Trigonal CuAgTi3TeP6O24 from first principles

CuAgTi3TeP6O24 was derived from Cu2Ti3TeP6O24 (R3) by replacing 50% of the Cu by Ag in an ordered pattern.

Method
r2SCAN: meta-GGA DFT (our DFT code), gave the structure
HSE06+D3(BJ): hybrid DFT (our DFT code), at the r2SCAN geometry
PBEsol: plane-wave DFT (our DFT code), relaxed for itself

Computing times, on virtual CPUs of a shared Intel Xeon (Granite Rapids) server
Method | k-points | One run
r2SCAN (our DFT code) | 3×3×3 | 2.1 min on 4 CPUs
r2SCAN (VASP) | 3×3×3 | not given
PBEsol (our DFT code) | 3×3×3 | 1.8 min on 2 CPUs
SCAN (VASP) | 3×3×3 | not given
HSE06+D3(BJ) (our DFT code) | 2×2×2 | 8.7 min on 2 CPUs
One run is the wall time to compute the 36-atom cell from scratch, at fixed geometry with those k-points, plus any analysis of its bands, orbitals and charges, which differs between methods.

A machine-learned potential finds that this structure, once disturbed, distorts and gains at least 10 meV per atom. Spin-orbit coupling is left out of the properties listed below, though the crystal holds Te. The formation energy's elemental references include orthorhombic P.

Structure
Trigonal, R3 (No. 146, hexagonal axes), with a = 8.611 Å, c = 21.826 Å
O 9b (0.1583, 0.1984, 0.3082), 9b (0.2058, 0.0556, 0.0898), 9b (0.5009, 0.1145, 0.1378), 9b (0.1873, 0.0113, 0.4118), 9b (0.1545, 0.2036, 0.1928), 9b (0.4335, 0.2675, 0.2517), 9b (0.1797, 0.1661, 0.5835), 9b (0.4744, 0.1509, 0.0248)
P 9b (0.2672, 0.2878, 0.2507), 9b (0.3746, 0.0410, 0.0814)
Ti 3a (0, 0, 0.1450), 3a (0, 0, 0.3568), 3a (0, 0, 0.6429)
Ag 3a (0, 0, 0.9993)
Cu 3a (0, 0, 0.5035)
Te 3a (0, 0, 0.8546)

Properties
Method | Band gap (eV) | Formation energy (eV/atom) | Volume per atom (Å³)
r2SCAN | 0.95 | −2.330 | 12.98
HSE06+D3(BJ) | 2.57 | n/a | n/a
PBEsol | 0.84 | −2.208 | 13.02

In r2SCAN the gap is nearly direct; the valence edge is mainly Cu d; the conduction edge is mainly Ti d.

Stability
At 0 K, the machine-learned potential MACE-MPA-0 finds no imaginary vibration at the zone centre.